Relaxed structures from a DFT study of interstitial Mo in TiO2 (P42/mnm)

They can include metastable forms and reference structures, such as a clean host or a free molecule. Learned potentials proposed many of the starting structures, and made any amorphous part.

A periodic cell (MoO128Ti64, charge +5, atomic moments summing to 0.9 μB), relaxed in r2SCAN:
193
Lattice="-9.1927 -9.1927 0 9.1927 -9.1927 0 0 -9.1927 11.8124" pbc="T T T"
O 1.37 -16.987 0.013
O -1.395 -15.185 0.007
Ti 4.609 -13.793 0.046
Ti 4.646 -9.228 0.026
Ti 9.153 -9.207 0.046
O -3.213 -7.821 0.011
O -5.994 -6.016 0.014
Ti -0.051 -4.597 0.038
O 1.352 -3.188 -0.001
Ti -2.3 -11.479 1.402
Ti 2.272 -6.929 1.423
O -0.913 -17.512 1.488
Ti -2.303 -16.095 1.465
Ti 2.286 -16.085 1.513
O -3.702 -14.686 1.452
O 0.893 -14.673 1.484
O -5.519 -12.902 1.471
O -0.921 -12.891 1.464
O 3.672 -12.892 1.476
Ti -6.903 -11.497 1.482
Ti 2.272 -11.505 1.453
Ti 6.886 -11.506 1.485
O -8.292 -10.105 1.47
O -3.698 -10.104 1.467
O 0.894 -10.109 1.476
O 5.496 -10.109 1.484
O -5.512 -8.319 1.477
O -0.911 -8.321 1.46
O 3.687 -8.322 1.463
Ti -2.328 -6.888 1.474
O -3.707 -5.496 1.491
O 0.899 -5.495 1.472
O -0.914 -3.704 1.48
O -3.212 -17.008 2.937
Ti -4.617 -13.837 2.899
Ti -0.071 -13.765 2.909
O -3.233 -12.397 2.945
O 5.967 -12.387 2.943
O -5.963 -10.621 2.95
O 7.802 -10.618 2.942
Ti -4.565 -9.211 2.913
Ti -0.073 -9.223 2.897
O 1.384 -7.799 2.94
O -1.404 -5.984 2.934
O 3.205 -6.022 2.926
Ti 0.027 -18.449 2.968
O 1.38 -16.993 2.952
O -1.397 -15.219 2.953
O 3.196 -15.197 2.954
Ti 4.527 -13.735 2.971
O -7.774 -12.386 2.973
O 1.344 -12.37 2.961
O -1.417 -10.624 2.977
O 3.152 -10.603 2.977
Ti 4.56 -9.206 2.96
O -3.218 -7.777 2.956
Ti 0.026 -4.594 2.968
Ti 2.294 -6.901 4.331
O 0.958 -19.291 4.446
O -0.903 -17.536 4.418
O 3.656 -17.515 4.402
Ti -2.287 -16.18 4.385
Ti 2.288 -16.109 4.423
O -3.665 -14.734 4.383
O 0.92 -14.681 4.405
O 5.479 -14.647 4.414
O -5.506 -12.972 4.416
O 8.289 -12.899 4.424
Ti -2.407 -11.563 4.356
Ti -6.782 -11.543 4.425
Ti 6.873 -11.502 4.428
Ti 2.184 -11.418 4.395
O -3.658 -10.063 4.446
O 5.481 -10.103 4.419
O 3.676 -8.306 4.426
O -0.943 -8.246 4.379
Ti -2.344 -6.803 4.385
O 0.911 -5.498 4.423
O -0.975 -12.946 4.465
O 3.612 -12.903 4.453
O 0.881 -10.021 4.45
Ti -4.573 -14.013 5.835
Ti -0.009 -13.977 5.834
Ti 0.007 -8.878 5.816
O -1.398 -19.799 5.898
Ti -4.593 -18.379 5.901
Ti 0 -18.408 5.876
Ti 4.589 -18.236 5.861
O -3.209 -17.021 5.897
O 1.368 -16.979 5.895
O 5.964 -16.911 5.883
O -1.387 -15.274 5.898
O -5.985 -15.234 5.894
O 3.211 -15.22 5.894
Ti 4.559 -13.812 5.882
O -7.789 -12.384 5.875
O -3.351 -12.374 5.911
O 5.971 -12.396 5.898
O -1.279 -10.58 5.912
O 3.184 -10.625 5.876
O 1.403 -7.725 5.901
O -1.391 -5.988 5.897
Ti -0.016 -4.605 5.898
O 1.105 -12.252 6.048
O -5.782 -10.73 6.017
Mo -0.437 -11.404 7.238
O -0.893 -22.081 7.377
Ti -2.312 -20.697 7.354
Ti 2.128 -20.71 7.373
O -3.722 -19.307 7.377
O 0.934 -19.279 7.377
O -5.522 -17.507 7.378
O -0.904 -17.537 7.377
O 3.647 -17.495 7.377
Ti -2.273 -16.173 7.388
Ti -6.86 -16.059 7.406
Ti 2.283 -16.113 7.376
Ti 6.867 -16.02 7.375
O -3.672 -14.752 7.384
O -8.269 -14.676 7.379
O 0.941 -14.694 7.373
O 5.49 -14.664 7.376
O -5.496 -12.975 7.376
O 3.651 -12.921 7.377
Ti -4.156 -11.604 7.387
Ti 2.503 -11.47 7.398
O 0.926 -10.009 7.376
O -3.603 -9.876 7.376
O -0.93 -8.261 7.38
O -1.024 -13.132 7.468
O 3.416 -19.928 8.739
O 1.178 -12.269 8.726
O -3.219 -21.588 8.846
O -1.395 -19.801 8.846
O -1.247 -10.68 8.808
Ti -0.011 -22.99 8.85
O 1.406 -21.574 8.879
Ti -4.576 -18.391 8.858
Ti 0.002 -18.412 8.877
Ti 4.615 -18.245 8.91
O -3.213 -17.018 8.864
O 1.368 -16.973 8.863
O -7.808 -16.949 8.859
O 5.962 -16.906 8.868
O -1.361 -15.3 8.879
O -5.991 -15.231 8.878
O 3.217 -15.22 8.859
O 7.799 -15.177 8.859
Ti -4.559 -14.003 8.934
Ti 0.028 -13.988 8.925
Ti 4.591 -13.801 8.884
O -3.367 -12.381 8.858
O 3.188 -10.619 8.886
Ti -0.011 -9.001 8.934
O 0.904 -23.881 10.333
O 3.681 -22.166 10.341
O -0.905 -22.09 10.331
Ti -2.308 -20.701 10.291
Ti 2.418 -20.724 10.323
O -3.708 -19.293 10.333
O 0.961 -19.288 10.309
O 5.553 -19.243 10.302
O -5.519 -17.502 10.333
O -0.904 -17.545 10.341
Ti 2.322 -16.101 10.319
O 5.489 -14.659 10.341
O -0.949 -12.955 10.314
O 3.619 -12.913 10.304
Ti -2.282 -11.526 10.319
O 0.893 -10.041 10.33
O 3.66 -17.522 10.357
O 8.246 -17.471 10.358
Ti -2.28 -16.183 10.376
Ti -6.908 -16.108 10.422
Ti 6.877 -16.015 10.364
O -3.664 -14.737 10.377
O 0.943 -14.687 10.382
Ti 2.175 -11.478 10.35
Ti 0.033 -22.981 11.785
O -3.225 -21.576 11.803
O 1.412 -21.576 11.784
O -6.031 -19.809 11.785
O -1.391 -19.808 11.799
O 3.229 -19.816 11.81
Ti -4.647 -18.406 11.791
Ti 0.042 -18.429 11.788
O 1.383 -17.001 11.801
O 5.981 -16.973 11.805
O -1.394 -15.226 11.809
O 3.205 -15.21 11.809
Ti 4.543 -13.757 11.796
O -3.211 -12.392 11.78
O -1.403 -10.621 11.779

A periodic cell (MoO52Ti26, charge +6), relaxed in HSE06:
79
Lattice="9.1927 0 -2.9531 0 4.5963 -8.8593 4.5963 9.1927 0" pbc="T T T"
Ti 6.828 7.127 -10.369
O 10.053 8.421 -10.361
Ti 11.44 11.241 -10.366
O 8.212 10.097 -10.334
O 10.253 12.935 -10.342
O 8.095 5.347 -10.213
Ti 6.478 4.5 -8.891
Ti 9.481 4.701 -8.88
Mo 2.696 4.793 -8.868
O 10.566 6.144 -8.885
O 5.939 6.235 -8.865
O 7.826 7.837 -8.872
O 3.162 7.852 -8.874
Ti 4.583 9.228 -8.874
O 5.925 10.644 -8.854
O 12.383 12.321 -8.876
O 1.327 6.099 -8.846
Ti 9.151 9.203 -8.813
O 10.573 10.582 -8.833
O 7.822 12.287 -8.847
O 1.093 3.897 -7.52
O 8.118 5.403 -7.527
O 3.494 5.48 -7.454
O 5.687 3.77 -7.393
Ti 6.874 7.064 -7.368
O 5.522 8.398 -7.372
O 10.091 8.366 -7.367
O 3.676 10.049 -7.365
O 8.249 10.071 -7.352
Ti 11.527 6.942 -7.3
Ti 2.236 7.27 -7.314
O 12.926 10.069 -7.321
Ti 6.84 11.316 -7.305
Ti 11.537 11.309 -7.318
Ti 8.989 4.568 -6.031
O 3.221 3.167 -5.945
O 7.808 3.151 -5.893
Ti 4.714 4.546 -5.909
O 5.954 6.089 -5.941
O 10.551 6.075 -5.949
O 7.813 7.813 -5.896
O 3.22 7.857 -5.881
Ti 4.618 9.179 -5.85
Ti 9.232 9.196 -5.891
O 10.557 10.61 -5.876
O 5.948 10.661 -5.861
Ti 2.439 2.292 -4.451
O 5.486 3.751 -4.468
O 10.015 3.826 -4.465
O 3.694 5.5 -4.503
O 8.205 5.522 -4.477
Ti 11.459 6.842 -4.503
Ti 6.89 6.962 -4.481
Ti 6.852 2.259 -4.369
O 0.903 3.805 -4.436
O 10.084 8.328 -4.385
O 5.528 8.368 -4.391
O 12.841 10.044 -4.417
O 8.294 10.088 -4.377
O 7.794 3.209 -2.983
O 3.196 3.254 -2.978
Ti 4.505 4.714 -3.018
Ti 9.037 4.742 -3.012
O 10.512 6.01 -2.982
O 5.913 6.072 -2.987
O 12.405 7.688 -2.958
Ti 9.225 9.089 -2.959
O 1.377 1.517 -2.934
O 5.956 1.47 -2.922
O 3.225 7.761 -2.919
O 7.812 7.772 -2.918
Ti 13.435 9.133 -2.895
Ti 4.75 9.298 -2.889
Ti 2.163 2.661 -1.56
Ti 6.799 6.761 -1.562
O 5.497 3.815 -1.507
O 3.643 5.474 -1.492
O 3.498 0.88 -1.411
O 5.701 8.485 -1.318

A periodic cell (MoO52Ti26, charge +5, net moment 1 μB), relaxed in HSE06:
79
Lattice="9.1927 0 -2.9531 0 4.5963 -8.8593 4.5963 9.1927 0" pbc="T T T"
Ti 6.821 7.149 -10.382
O 10.034 8.375 -10.362
Ti 11.452 11.283 -10.405
O 8.206 10.086 -10.335
O 8.102 5.368 -10.176
O 10.178 13.051 -10.177
Ti 6.855 4.615 -8.903
Ti 9.579 4.618 -8.857
O 10.586 6.086 -8.873
O 5.818 6.18 -8.862
O 3.162 7.793 -8.886
O 7.765 7.812 -8.861
Ti 4.528 9.227 -8.881
Ti 9.119 9.226 -8.859
O 10.527 10.604 -8.864
O 12.431 12.264 -8.855
O 7.678 12.385 -8.856
Mo 4.14 4.735 -8.847
O 1.338 6.064 -8.836
O 5.932 10.595 -8.845
O 5.579 3.869 -7.553
O 8.105 5.369 -7.543
O 0.897 3.734 -7.419
Ti 11.53 6.988 -7.38
Ti 2.16 7.099 -7.447
O 10.072 8.348 -7.393
O 5.475 8.369 -7.37
O 12.835 10.045 -7.353
O 3.631 10.055 -7.392
O 8.243 10.075 -7.375
Ti 11.478 11.282 -7.351
O 3.603 5.463 -7.305
Ti 6.84 7.106 -7.306
Ti 6.829 11.414 -7.317
Ti 9.034 4.56 -5.951
O 10.528 6.049 -5.952
Ti 9.178 9.174 -5.954
O 3.184 3.171 -5.916
O 7.732 3.176 -5.935
O 5.97 6.056 -5.929
O 3.18 7.83 -5.921
O 7.783 7.813 -5.894
Ti 4.581 9.164 -5.858
O 5.946 10.627 -5.875
O 10.523 10.622 -5.895
Ti 4.73 4.635 -5.832
O 9.984 3.749 -4.464
O 3.694 5.502 -4.476
O 8.224 5.508 -4.469
Ti 11.409 6.865 -4.541
Ti 2.395 2.308 -4.441
Ti 6.864 2.263 -4.418
O 5.468 3.728 -4.419
O 0.917 3.751 -4.382
O 5.472 8.331 -4.418
O 10.067 8.319 -4.433
O 8.295 10.083 -4.394
O 12.84 10.088 -4.412
Ti 6.866 6.943 -4.339
O 7.759 3.214 -2.974
Ti 4.437 4.612 -2.975
Ti 9.053 4.721 -2.979
O 5.935 6.049 -2.96
O 10.489 6.025 -2.975
Ti 9.239 9.199 -3.036
O 1.353 1.422 -2.944
O 5.967 1.454 -2.932
O 3.155 3.209 -2.937
O 3.167 7.782 -2.946
O 7.781 7.777 -2.923
O 12.322 7.766 -2.926
Ti 13.601 9.1 -2.947
Ti 4.658 9.233 -2.898
O 3.598 0.852 -1.543
Ti 2.052 2.4 -1.468
O 5.458 3.788 -1.502
O 3.628 5.495 -1.474
Ti 6.767 6.856 -1.475
O 5.409 8.31 -1.431

A periodic cell (MoO52Ti26, charge +4, net moment 2 μB), relaxed in HSE06:
79
Lattice="9.1927 0 -2.9531 0 4.5963 -8.8593 4.5963 9.1927 0" pbc="T T T"
O 10.307 13.058 -10.452
O 8.128 5.482 -10.332
Ti 6.939 7.161 -10.296
O 10.167 8.396 -10.299
O 8.296 10.02 -10.316
Ti 11.544 11.283 -10.312
Ti 9.275 4.562 -9.009
Mo 2.033 4.525 -8.93
Ti 4.971 4.645 -8.883
O 10.586 6.062 -8.885
O 3.283 7.802 -8.858
O 12.439 12.339 -8.888
O 5.988 6.119 -8.848
O 1.352 6.269 -8.798
O 7.853 7.827 -8.827
Ti 4.644 9.152 -8.797
Ti 9.269 9.176 -8.79
O 6.013 10.573 -8.831
O 10.58 10.638 -8.819
O 7.903 12.265 -8.849
O 3.538 5.352 -7.523
O 1.066 3.716 -7.352
O 5.561 3.781 -7.375
O 8.299 5.5 -7.422
Ti 11.474 6.872 -7.395
Ti 11.632 11.474 -7.419
Ti 6.976 6.912 -7.311
Ti 2.315 7.106 -7.331
O 5.542 8.338 -7.349
O 10.151 8.329 -7.34
O 3.692 10.017 -7.341
O 8.338 10.035 -7.318
O 12.919 10.069 -7.324
Ti 6.969 11.295 -7.309
Ti 4.443 4.539 -5.984
Ti 9.142 4.666 -6.019
O 3.237 3.134 -5.89
O 7.826 3.214 -5.923
O 10.565 6.021 -5.921
O 5.972 6.054 -5.931
O 3.261 7.775 -5.851
O 7.841 7.756 -5.862
O 6.007 10.569 -5.86
O 10.581 10.672 -5.909
Ti 4.677 9.121 -5.805
Ti 9.365 9.263 -5.814
Ti 6.829 2.521 -4.496
O 0.908 3.722 -4.473
O 5.467 3.755 -4.469
O 10.129 3.782 -4.45
O 3.665 5.472 -4.455
Ti 11.502 6.748 -4.456
Ti 6.867 6.871 -4.51
Ti 2.198 2.287 -4.372
O 8.28 5.465 -4.449
O 5.515 8.305 -4.355
O 8.282 10.03 -4.402
O 12.712 10.054 -4.412
O 10.267 8.423 -4.298
O 3.23 3.181 -2.973
O 7.815 3.239 -2.968
Ti 4.53 4.632 -2.99
Ti 9.188 4.64 -3.019
O 5.974 5.96 -2.982
O 1.385 1.461 -2.892
O 6.009 1.49 -2.934
O 10.548 5.995 -2.942
O 12.43 7.596 -2.944
O 3.238 7.738 -2.912
O 7.84 7.679 -2.94
Ti 8.93 9.105 -2.932
Ti 11.925 9.332 -2.925
Ti 4.544 9.137 -2.833
Ti 2.272 2.516 -1.502
O 5.524 3.771 -1.483
O 3.672 5.441 -1.483
Ti 6.89 6.598 -1.533
O 5.666 8.291 -1.49
O 3.538 0.741 -1.363

A periodic cell (MoO52Ti26, charge +3, net moment 3 μB), relaxed in HSE06:
79
Lattice="9.1927 0 -2.9531 0 4.5963 -8.8593 4.5963 9.1927 0" pbc="T T T"
Ti 6.887 7.008 -10.377
O 8.27 10.021 -10.351
O 10.171 12.902 -10.384
O 8.218 5.485 -10.275
O 10.119 8.366 -10.305
Ti 11.499 11.377 -10.283
Mo 2.3 4.597 -8.853
Ti 5.028 4.554 -8.856
Ti 9.293 4.631 -8.865
O 10.611 6.028 -8.876
O 1.206 6.243 -8.857
O 3.217 7.785 -8.856
O 7.812 7.812 -8.855
Ti 4.598 9.193 -8.853
O 12.413 12.358 -8.869
O 6.033 6.047 -8.844
Ti 9.217 9.138 -8.807
O 5.98 10.601 -8.848
O 10.591 10.611 -8.829
O 7.99 12.144 -8.848
O 0.965 3.822 -7.485
O 3.634 5.375 -7.485
O 8.319 5.504 -7.409
O 5.517 8.322 -7.375
O 10.112 8.301 -7.37
O 3.702 10.06 -7.369
Ti 11.623 11.467 -7.387
O 5.589 3.723 -7.32
Ti 6.949 6.948 -7.348
Ti 2.27 7.074 -7.337
O 8.287 10.01 -7.336
O 12.93 10.08 -7.349
Ti 6.96 11.299 -7.342
Ti 9.095 4.587 -5.955
O 3.19 3.167 -5.921
O 7.804 3.194 -5.891
Ti 4.554 4.583 -5.915
O 5.978 6.029 -5.921
O 10.592 6.018 -5.921
O 3.221 7.803 -5.89
O 7.798 7.772 -5.878
Ti 4.634 9.147 -5.896
O 5.999 10.584 -5.879
O 10.586 10.595 -5.908
Ti 9.294 9.205 -5.842
O 5.46 3.709 -4.45
O 10.102 3.781 -4.462
Ti 11.441 6.845 -4.453
Ti 6.872 6.898 -4.468
O 12.801 10.065 -4.48
Ti 2.299 2.302 -4.425
Ti 6.768 2.323 -4.414
O 0.893 3.713 -4.442
O 3.701 5.49 -4.445
O 8.278 5.489 -4.428
Ti 2.324 6.891 -4.379
O 5.497 8.299 -4.401
O 10.071 8.286 -4.39
O 8.304 10.078 -4.404
O 3.198 3.206 -2.967
O 7.797 3.179 -2.97
Ti 4.563 4.643 -2.95
Ti 9.173 4.651 -2.99
O 5.976 5.987 -2.956
O 12.356 7.744 -2.955
O 1.412 1.431 -2.924
O 5.977 1.433 -2.93
O 10.577 5.978 -2.942
O 3.22 7.76 -2.923
O 7.778 7.762 -2.923
Ti 4.648 9.208 -2.931
Ti 9.093 9.157 -2.935
Ti 13.361 9.237 -2.943
Ti 2.236 2.492 -1.505
O 5.494 3.73 -1.477
O 3.681 5.468 -1.472
Ti 6.928 6.715 -1.508
O 3.635 0.778 -1.361
O 5.563 8.415 -1.36

A periodic cell (MoO52Ti26, charge +2, net moment 2 μB), relaxed in HSE06:
79
Lattice="9.1927 0 -2.9531 0 4.5963 -8.8593 4.5963 9.1927 0" pbc="T T T"
O 8.267 10.016 -10.355
O 10.172 12.913 -10.386
O 8.219 5.474 -10.271
Ti 6.871 6.966 -10.349
O 10.122 8.37 -10.302
Ti 11.514 11.42 -10.311
Ti 4.903 4.504 -8.857
Mo 2.299 4.597 -8.851
O 10.59 6.033 -8.865
O 1.161 6.243 -8.854
O 3.22 7.773 -8.852
O 7.803 7.798 -8.856
Ti 4.595 9.193 -8.852
O 5.977 10.613 -8.853
O 8.033 12.146 -8.85
O 12.437 12.355 -8.864
Ti 9.232 4.607 -8.83
O 6.01 6.031 -8.844
Ti 9.198 9.176 -8.828
O 10.583 10.623 -8.837
O 0.988 3.786 -7.443
O 3.605 5.407 -7.441
O 8.307 5.492 -7.398
Ti 6.923 6.911 -7.371
O 5.514 8.322 -7.375
O 10.11 8.311 -7.375
O 3.699 10.06 -7.371
O 12.92 10.077 -7.356
Ti 11.576 11.462 -7.381
O 5.585 3.731 -7.319
Ti 11.483 6.885 -7.346
Ti 2.288 7.03 -7.331
O 8.275 10.015 -7.339
Ti 6.919 11.368 -7.347
O 3.203 3.166 -5.912
O 7.807 3.186 -5.888
Ti 4.579 4.597 -5.893
Ti 9.144 4.592 -5.912
O 5.971 6.025 -5.914
O 10.581 6.027 -5.907
O 3.215 7.799 -5.886
O 7.809 7.764 -5.892
Ti 4.63 9.156 -5.9
Ti 9.245 9.203 -5.885
O 5.997 10.586 -5.885
O 10.584 10.603 -5.913
O 10.113 3.776 -4.459
Ti 6.908 6.903 -4.46
O 12.806 10.056 -4.482
Ti 2.299 2.304 -4.426
Ti 6.817 2.327 -4.425
O 0.904 3.713 -4.429
O 5.471 3.713 -4.443
O 3.694 5.489 -4.433
O 8.279 5.479 -4.424
Ti 11.465 6.885 -4.433
O 5.506 8.3 -4.414
O 10.082 8.299 -4.399
O 8.294 10.075 -4.415
O 3.201 3.204 -2.961
O 7.804 3.165 -2.962
Ti 9.197 4.613 -2.966
O 5.983 5.991 -2.96
O 12.38 7.759 -2.953
Ti 4.625 9.193 -2.955
Ti 9.152 9.183 -2.963
Ti 8.891 0.092 -2.941
O 1.397 1.43 -2.931
O 5.955 1.438 -2.936
Ti 4.565 4.634 -2.943
O 10.585 5.993 -2.94
O 3.226 7.762 -2.93
O 7.799 7.758 -2.934
Ti 2.274 2.423 -1.503
O 5.498 3.731 -1.474
O 3.684 5.469 -1.472
Ti 6.911 6.755 -1.518
O 3.611 0.812 -1.401
O 5.593 8.384 -1.405

A periodic cell (MoO52Ti26, charge +1, net moment 1 μB), relaxed in HSE06:
79
Lattice="9.1927 0 -2.9531 0 4.5963 -8.8593 4.5963 9.1927 0" pbc="T T T"
O 8.27 10.018 -10.361
O 10.184 12.908 -10.391
O 8.206 5.479 -10.266
Ti 6.867 6.974 -10.343
O 10.117 8.37 -10.296
Ti 11.519 11.413 -10.318
Ti 4.931 4.496 -8.859
Mo 2.302 4.605 -8.85
O 1.116 6.269 -8.857
O 3.222 7.757 -8.855
O 7.798 7.796 -8.854
Ti 4.594 9.191 -8.851
Ti 9.181 9.195 -8.855
O 5.975 10.631 -8.851
O 8.07 12.126 -8.851
O 12.436 12.355 -8.865
Ti 9.213 4.604 -8.808
O 6.012 6.028 -8.843
O 10.584 6.017 -8.849
O 10.585 10.63 -8.839
O 0.96 3.806 -7.446
O 3.64 5.391 -7.443
O 8.299 5.493 -7.39
Ti 2.276 6.93 -7.378
Ti 6.943 6.913 -7.35
Ti 11.496 6.925 -7.392
O 5.516 8.32 -7.379
O 10.109 8.313 -7.379
O 3.699 10.059 -7.373
O 12.913 10.074 -7.361
Ti 6.918 11.456 -7.369
Ti 11.578 11.453 -7.373
O 5.597 3.73 -7.317
O 8.275 10.02 -7.34
O 3.209 3.186 -5.898
O 7.81 3.18 -5.886
Ti 4.588 4.605 -5.884
Ti 9.177 4.59 -5.878
O 5.972 6.024 -5.911
O 10.583 6.028 -5.911
O 3.217 7.788 -5.889
O 7.807 7.764 -5.888
Ti 4.647 9.154 -5.906
Ti 9.211 9.204 -5.919
O 5.997 10.595 -5.885
O 10.581 10.608 -5.916
O 10.113 3.773 -4.46
Ti 11.446 6.882 -4.455
O 12.794 10.057 -4.484
Ti 2.299 2.303 -4.426
Ti 6.816 2.335 -4.432
O 0.898 3.711 -4.426
O 5.479 3.715 -4.437
O 3.699 5.493 -4.432
O 8.28 5.477 -4.42
Ti 6.896 6.863 -4.413
O 5.501 8.296 -4.414
O 10.089 8.299 -4.407
O 8.3 10.079 -4.419
O 3.202 3.195 -2.962
O 7.802 3.159 -2.961
O 5.982 6.001 -2.954
O 12.378 7.761 -2.955
Ti 4.617 9.185 -2.962
Ti 9.171 9.187 -2.985
Ti 8.864 0.101 -2.938
O 1.391 1.41 -2.947
O 5.956 1.438 -2.935
Ti 4.545 4.63 -2.938
Ti 9.214 4.593 -2.938
O 10.591 5.995 -2.943
O 3.227 7.764 -2.932
O 7.805 7.773 -2.947
Ti 2.274 2.333 -1.477
O 5.497 3.731 -1.471
O 3.682 5.47 -1.468
Ti 6.92 6.847 -1.474
O 3.641 0.794 -1.4
O 5.564 8.401 -1.398

A periodic cell (MoO52Ti26), relaxed in HSE06:
79
Lattice="9.1927 0 -2.9531 0 4.5963 -8.8593 4.5963 9.1927 0" pbc="T T T"
O 8.299 10.008 -10.365
O 10.202 12.931 -10.404
O 8.203 5.502 -10.271
Ti 6.874 6.995 -10.323
O 10.119 8.332 -10.316
Ti 11.523 11.399 -10.329
Mo 2.291 4.406 -8.851
Ti 4.94 4.533 -8.868
O 10.585 6.015 -8.856
O 1.219 6.151 -8.855
O 3.215 7.743 -8.856
O 7.798 7.814 -8.853
Ti 4.643 9.212 -8.852
Ti 9.145 9.221 -8.853
O 12.419 12.365 -8.86
Ti 9.19 4.593 -8.816
O 6.013 6.056 -8.847
O 5.992 10.515 -8.849
O 10.597 10.619 -8.848
O 8.21 12.088 -8.85
O 3.615 5.364 -7.467
Ti 6.915 11.552 -7.471
O 0.914 3.809 -7.401
O 8.295 5.499 -7.377
Ti 11.455 6.912 -7.418
Ti 2.311 7 -7.373
O 5.502 8.309 -7.36
O 10.115 8.302 -7.378
O 3.697 10.061 -7.375
O 12.895 10.078 -7.367
Ti 11.562 11.454 -7.362
O 5.609 3.752 -7.313
Ti 6.939 6.904 -7.297
O 8.299 10.011 -7.341
O 3.218 3.196 -5.865
O 7.809 3.181 -5.888
Ti 4.579 4.595 -5.887
Ti 9.175 4.574 -5.876
O 5.969 6.031 -5.918
O 10.577 6.015 -5.899
O 3.202 7.773 -5.903
O 7.809 7.775 -5.89
Ti 4.702 9.206 -5.899
Ti 9.185 9.202 -5.938
O 5.968 10.605 -5.863
O 10.577 10.618 -5.913
Ti 2.302 2.294 -4.478
O 10.112 3.739 -4.452
Ti 11.449 6.89 -4.465
O 12.785 10.08 -4.471
Ti 6.801 2.331 -4.417
O 0.892 3.714 -4.421
O 5.478 3.727 -4.441
O 3.687 5.492 -4.433
O 8.281 5.474 -4.423
O 5.487 8.302 -4.416
O 10.098 8.302 -4.399
O 8.302 10.084 -4.426
Ti 6.888 6.859 -4.338
O 7.8 3.17 -2.964
O 5.954 6.013 -2.977
O 7.815 7.787 -2.979
O 12.386 7.756 -2.955
Ti 4.586 9.183 -2.956
Ti 9.181 9.175 -2.99
Ti 8.877 0.1 -2.936
O 1.394 1.41 -2.932
O 5.951 1.45 -2.936
O 3.201 3.185 -2.945
Ti 9.19 4.603 -2.921
Ti 4.562 4.683 -2.94
O 10.591 5.991 -2.945
O 3.209 7.766 -2.934
Ti 2.289 2.367 -1.537
O 5.485 3.722 -1.49
O 3.681 5.474 -1.468
O 3.622 0.766 -1.378
Ti 6.914 6.954 -1.368
O 5.513 8.401 -1.441

A periodic cell (MoO52Ti26, charge +4), relaxed in HSE06:
79
Lattice="9.1927 0 -2.9531 0 4.5963 -8.8593 4.5963 9.1927 0" pbc="T T T"
O 10.321 13.054 -10.462
O 8.145 5.49 -10.308
Ti 6.954 7.162 -10.283
O 10.202 8.414 -10.286
O 8.302 9.973 -10.311
Ti 11.553 11.272 -10.308
Mo 1.981 4.523 -9.082
Ti 9.345 4.667 -8.971
Ti 4.974 4.652 -8.882
O 5.989 6.112 -8.854
O 3.293 7.776 -8.86
O 7.891 12.266 -8.889
O 12.447 12.335 -8.895
O 10.588 6.068 -8.85
O 7.868 7.819 -8.815
Ti 4.61 9.15 -8.84
Ti 9.296 9.178 -8.773
O 6.007 10.57 -8.819
O 10.572 10.66 -8.818
O 1.303 6.26 -8.683
O 3.575 5.359 -7.525
O 1.135 3.813 -7.41
O 5.573 3.779 -7.368
O 8.309 5.489 -7.421
O 5.547 8.323 -7.362
O 12.88 10.072 -7.355
Ti 11.59 11.597 -7.448
Ti 7.03 6.912 -7.289
Ti 2.353 7.138 -7.341
O 10.147 8.331 -7.33
O 3.693 9.995 -7.341
O 8.339 10.058 -7.327
Ti 6.945 11.383 -7.338
Ti 4.42 4.597 -5.982
Ti 9.17 4.644 -5.969
O 3.247 3.151 -5.891
O 7.827 3.208 -5.921
O 5.97 6.045 -5.923
O 10.575 6.013 -5.912
Ti 4.758 9.122 -5.881
O 6.004 10.596 -5.888
O 10.574 10.672 -5.895
O 3.279 7.765 -5.829
O 7.822 7.75 -5.849
Ti 9.314 9.329 -5.842
Ti 6.805 2.52 -4.488
O 0.919 3.731 -4.482
O 10.098 3.74 -4.457
O 5.463 3.754 -4.459
Ti 6.808 6.847 -4.471
Ti 2.225 2.321 -4.361
O 3.658 5.469 -4.447
O 8.291 5.461 -4.443
Ti 11.478 6.744 -4.449
Ti 2.32 6.924 -4.411
O 5.501 8.319 -4.354
O 8.284 10.034 -4.393
O 12.731 10.055 -4.409
O 10.248 8.401 -4.29
Ti 9.226 4.578 -3.055
O 3.212 3.155 -2.952
O 7.816 3.224 -2.959
Ti 4.469 4.56 -2.984
O 5.964 5.957 -2.975
Ti 8.979 9.038 -2.972
Ti 4.427 9.265 -2.974
O 1.339 1.439 -2.948
O 6.017 1.48 -2.928
O 10.552 5.991 -2.941
O 12.445 7.585 -2.941
O 7.827 7.667 -2.915
O 3.225 7.751 -2.906
Ti 11.959 9.332 -2.905
O 5.523 3.767 -1.486
O 3.673 5.437 -1.471
Ti 6.934 6.516 -1.52
Ti 2.221 2.286 -1.425
O 5.654 8.303 -1.447
O 3.525 0.718 -1.337
